Monoclinic Mo4Mn5CrFe2 from first principles

This crystal was modelled from Mo2Cr3Fe (R-3m) by replacing 83.3% of the Cr by Mn in an ordered pattern.

Method
The geometry is from r2SCAN (our DFT code, 500 eV cutoff) under symmetry constraints. Single-point runs followed with the hybrid HSE06 (our DFT code). Values from PBEsol (our DFT code) and the machine-learned potential PET-OMat-S follow a separate relaxation.

Computing times, on virtual CPUs of a shared AMD EPYC server
Method | k-points | One run
r2SCAN (our DFT code) | 7×7×7 | 3.1 min on 1 CPU
r2SCAN (GPAW) | 7×7×7 | not given
PBEsol (our DFT code) | 7×7×7 | 80 s on 1 CPU
MGGAC (VASP) | 7×7×7 | not given
HSE06 (our DFT code) | 7×7×7 | 6.3 min on 12 CPUs
PET-OMat-S | n/a | under 1 s on 1 CPU
One run is the wall time to compute the 12-atom cell from scratch, at fixed geometry with those k-points, plus any analysis of its bands, orbitals and charges, which differs between methods.

The properties listed below are for a state with no moment on Cr, Fe or Mn. The formation energy's elemental references include antiferromagnetic fcc Mn. HSE06 tends to make a metal's bands too wide and its moments too large, so a GGA is often nearer to measurement. The density of states is a broadened average over interpolated bands, and can be 20% or more from the value at the Fermi level itself. A review of the runs doubts the formation energy from r2SCAN (our DFT code) and HSE06 (our DFT code), as the reference from which the result counts may be unsound. A review of the runs doubts the density of states, as the average over energy may be far from the value at the Fermi level itself, and can even change the other way.

Structure
Monoclinic, C2/m (No. 12), with a = 8.017 Å, b = 4.651 Å, c = 8.264 Å, β = 109.3°
Mn 4e (1/4, 1/4, 0), 4f (1/4, 1/4, 1/2), 2a (0, 0, 0)
Cr 2d (0, 1/2, 1/2)
Fe 4i (0.249, 0, 0.249)
Mo 4i (0.061, 0, 0.688), 4i (0.562, 0, 0.184)

Stability
At 0 K, PBEsol finds no imaginary vibration at the zone centre. In r2SCAN it is unstable against its elements.

Properties
Property | r2SCAN | HSE06 | PBEsol | PET-OMat-S
Formation energy (eV/atom) | 0.276 | n/a | −0.080 | −0.050
Volume per atom (Å³) | 12.12 | n/a | 11.97 | 12.37
Bulk modulus (GPa) | n/a | n/a | 304 | 231
Density of states within 0.4 eV of E_F (states/eV per atom) | 1.17 | 0.81 | 1.24 | n/a
Shear modulus (GPa) | n/a | n/a | 138 | 92
Debye temperature from elasticity (K) | n/a | n/a | 554 | 455

It has no band gap in r2SCAN, and the states at the Fermi level are mainly Mn d, Mo d and Fe d. It has none in HSE06 either.